PdAgF4 (C2/m)

The starting structure is a calculated one, made by putting other elements into a structure from the Materials Project or the Crystallography Open Database and relaxing it with the learned potential PET-OMat.

Our DFT code relaxed the cell in PBEsol, with our DFT code's soft PAW datasets, plane waves to 420 eV, Gaussian smearing of 0.1 eV. That geometry also served for the hybrid HSE06 (our DFT code).

Computing times, on virtual CPUs of a shared AMD EPYC server
Method | k-points | One run
PBEsol (our DFT code) | 7×7×11 | 55 s on 1 CPU
r2SCAN (VASP) | 7×7×11 | not given
HSE06 (our DFT code) | 7×7×10 | 2.2 min on 4 CPUs
PBEsol+DMFT (w2dynamics) | 10×8×8 | not given
One run is the wall time to compute the 6-atom cell from scratch, at fixed geometry with those k-points, plus any analysis of its bands, orbitals and charges, which differs between methods. DMFT's k-points and times are for primitive cells, which can have fewer atoms, and one run covers its bands and all the iterations of its loop.

HSE06 tends to make a metal's bands too wide and its moments too large, so a GGA is often nearer to measurement. The density of states is a broadened average over interpolated bands, and can be 20% or more from the value at the Fermi level itself.

The crystal is monoclinic, C2/m (No. 12), with a = 7.138 Å, b = 7.102 Å, c = 3.420 Å, β = 91.4°. Its sites are F 4h (0, 0.225, 1/2), 4i (0.329, 0, 0.011); Pd 2d (0, 1/2, 1/2); Ag 2a (0, 0, 0).

Property | Method and value
Formation energy (eV/atom) | PBEsol gives −1.145
Volume per atom (Å³) | PBEsol gives 14.44
Bulk modulus (GPa) | PBEsol gives 68
Density of states at E_F (states/eV per atom) | PBEsol gives 0.44, HSE06 gives 0.17
Shear modulus (GPa) | PBEsol gives 13
Debye temperature from elasticity (K) | PBEsol gives 210
Highest phonon at Γ (cm⁻¹) | PBEsol gives 514

It has no band gap in PBEsol, and the states at the Fermi level are mainly Pd d, F p and Ag d. It has none in HSE06 either. The machine-learned potential PET-MAD-S 1.6 has no result, as it relaxes the crystal to another structure. Dynamical mean-field theory (PBEsol+DMFT in w2dynamics; U = 5.2 eV and J = 0.7 eV on Pd d; a static U of 12 eV on F p) describes the paramagnet at 600 K. Such results depend on U and J, and some true Mott insulators stay metals. The paramagnet is a metal whose carriers scatter off the localised d electrons of Pd, so no mass enhancement is given. It has unscreened d moments of up to 1.6 μB.

At 0 K, PBEsol finds no imaginary vibration at the zone centre.